Relaxed structures: KNaTiF6

One point defect at a time was put into KNaTiF6: K interstitial; Ti interstitial; Cu interstitial. The perfect cell has 27 atoms. Its lattice was held, and the atoms relaxed.

A neutral K interstitial in KNaTiF6 (P312), 27-atom cell, spin-polarized, relaxed in r2SCAN:
{"group": "R32", "cell": {"a": 9.754, "c": 16.118}, "sites": [["F", "18f", 0.0688, 0.2248, 0.4295], ["F", "18f", 0.0848, 0.5095, 0.4266], ["F", "18f", 0.0905, 0.2226, 0.1104], ["K", "3a", 0, 0, 0], ["K", "9d", 0, 0.6457, 0], ["Na", "3b", 0, 0, 0.5], ["Na", "6c", 0, 0, 0.1966], ["Ti", "9e", 0, 0.3334, 0.5]]}

A neutral K interstitial in KNaTiF6 (P312), 27-atom cell, spin-polarized, relaxed in PBEsol:
{"group": "R32", "cell": {"a": 9.794, "c": 16.189}, "sites": [["F", "18f", 0.0725, 0.229, 0.9309], ["F", "18f", 0.0856, 0.5113, 0.9274], ["F", "18f", 0.0868, 0.2224, 0.6085], ["K", "3b", 0, 0, 0.5], ["K", "9e", 0, 0.6447, 0.5], ["Na", "3a", 0, 0, 0], ["Na", "6c", 0, 0, 0.3048], ["Ti", "9d", 0, 0.3352, 0]]}

A neutral Ti interstitial in KNaTiF6 (P312), 27-atom cell, spin-polarized, relaxed in r2SCAN:
28
Lattice="2.8157 4.877 -5.3726 2.8157 -4.877 -5.3726 -5.6315 0 -5.3726" pbc="T T T"
Na -0.015 0.009 -13.431
F -0.626 -1.818 -12.388
F 2.028 -0.089 -12.399
F -1.101 1.547 -12.324
K 0.204 -0.124 -10.436
F 1.035 -2.193 -9.29
F 3.741 0.18 -9.166
F -1.555 -3.426 -9.103
F -1.859 0.256 -9.067
F 1.115 1.901 -9.15
F -1.725 3.165 -9.091
Ti 0.102 -3.372 -8.094
Na 2.879 -1.729 -8.115
Ti 2.873 1.593 -8.059
Ti 0.075 3.208 -8.059
Na -2.694 -1.629 -8.003
Ti -2.66 1.598 -8.023
F 2.01 0.171 -7.159
F 1.664 -3.395 -7.051
F -0.705 -1.966 -7.052
F 1.727 2.961 -6.968
F -0.872 1.928 -6.95
F -3.215 0.2 -6.828
K -5.422 -0.115 -5.682
K 0.077 -0.045 -5.373
F -2.105 -0.209 -3.796
F 1.35 1.594 -3.693
F 0.857 -1.826 -3.586

A neutral Ti interstitial in KNaTiF6 (P312), 27-atom cell, spin-polarized, relaxed in PBEsol:
28
Lattice="2.8272 4.8968 -5.3964 2.8272 -4.8968 -5.3964 -5.6543 0 -5.3964" pbc="T T T"
Na -0.123 0.071 -13.491
F -0.57 -1.792 -12.404
F 1.939 -0.091 -12.39
F -1.203 1.642 -12.404
K 0.285 -0.207 -10.388
F 0.994 -2.363 -9.3
F -1.56 -3.508 -9.181
F 3.631 0.221 -9.181
F 1.049 1.9 -9.158
F -1.779 3.263 -9.195
F -1.777 0.357 -9.111
Ti 0.081 -3.568 -8.147
Na 2.863 -1.775 -8.122
Na -2.686 -1.591 -8.067
Ti 2.795 1.651 -8.095
Ti -0.009 3.27 -8.095
Ti -2.524 1.714 -8.042
F 2.003 0.205 -7.166
F 1.63 -3.536 -7.078
F -0.694 -2.146 -7.129
F 1.706 3.038 -7.031
F -3.111 0.32 -6.889
F -0.835 1.879 -6.913
K -5.333 -0.144 -5.801
K 0.11 -0.063 -5.396
F -2.045 -0.216 -3.88
F 1.512 1.674 -3.664
F 0.824 -1.837 -3.627

A neutral Cu interstitial in KNaTiF6 (P312), 27-atom cell, spin-polarized, relaxed in r2SCAN:
28
Lattice="2.8157 4.877 -5.3726 2.8157 -4.877 -5.3726 -5.6315 0 -5.3726" pbc="T T T"
F -1.235 1.616 -12.452
F -0.778 -1.991 -12.435
F 2.175 0.174 -12.302
K 5.368 -0.082 -10.76
K -0.003 -0.049 -10.765
F -2.181 0.174 -9.228
F 3.421 0.16 -9.182
F -1.843 2.95 -9.238
F -1.566 -3.338 -9.129
F 0.773 -1.991 -9.095
F 1.229 1.616 -9.077
Na -2.832 -1.7 -8.183
Ti -2.772 1.656 -8.231
Na 2.813 -1.723 -8.078
Ti 2.813 1.541 -8.078
Na 0.01 3.177 -7.974
Ti -0.05 -3.221 -7.926
F -3.64 0.191 -7.047
F 2.205 0.16 -6.975
F -1.256 1.539 -7.027
F 2.003 2.829 -6.984
F 1.536 -3.089 -6.869
F -0.979 -1.927 -6.919
K 0.258 -0.082 -5.397
Cu -2.819 0.281 -5.392
F 1.274 1.788 -3.915
F 0.807 -2.048 -3.801
F -1.997 0.191 -3.737

A neutral Cu interstitial in KNaTiF6 (P312), 27-atom cell, spin-polarized, relaxed in PBEsol:
28
Lattice="2.8272 4.8968 -5.3964 2.8272 -4.8968 -5.3964 -5.6543 0 -5.3964" pbc="T T T"
F -0.776 -2.005 -12.477
F -1.246 1.612 -12.5
F 2.166 0.187 -12.401
K 5.376 -0.091 -10.811
K -0.003 -0.034 -10.812
F -1.883 2.952 -9.26
F -1.562 -3.336 -9.18
F -2.172 0.187 -9.223
F 3.456 0.161 -9.218
F 0.77 -2.005 -9.148
F 1.24 1.612 -9.125
Na -2.853 -1.714 -8.202
Ti -2.782 1.665 -8.242
Na 2.824 -1.72 -8.114
Ti 2.824 1.548 -8.114
Ti -0.051 -3.232 -7.987
Na 0.02 3.183 -8.026
F -3.65 0.206 -7.055
F -0.95 -1.945 -6.969
F 2.193 0.161 -7.011
F -1.271 1.561 -7.048
F 2.008 2.851 -7.021
F 1.534 -3.143 -6.942
K 0.273 -0.091 -5.418
Cu -2.83 0.31 -5.416
F 1.288 1.753 -3.89
F 0.813 -2.046 -3.811
F -2.01 0.206 -3.777
